Relaxed structures: Al

In pure Al, every Al atom was replaced by Ti, Au or Pb. Each began in the structure of Al, and the atoms and the lattice relaxed within its symmetry.

Al (Fm-3m), relaxed in MS2 (VASP):
{"group": "Fm-3m", "cell": {"a": 4.013}, "sites": [["Al", "4a", 0, 0, 0]]}

Ti (Fm-3m), relaxed in MS2 (VASP):
{"group": "Fm-3m", "cell": {"a": 4.097}, "sites": [["Ti", "4a", 0, 0, 0]]}

Au (Fm-3m), relaxed in MS2 (VASP):
{"group": "Fm-3m", "cell": {"a": 4.072}, "sites": [["Au", "4a", 0, 0, 0]]}

Pb (Fm-3m), relaxed in LDA (GPAW):
{"group": "Fm-3m", "cell": {"a": 4.867}, "sites": [["Pb", "4a", 0, 0, 0]]}

Pb (Fm-3m), relaxed in MS2 (VASP):
{"group": "Fm-3m", "cell": {"a": 4.924}, "sites": [["Pb", "4a", 0, 0, 0]]}
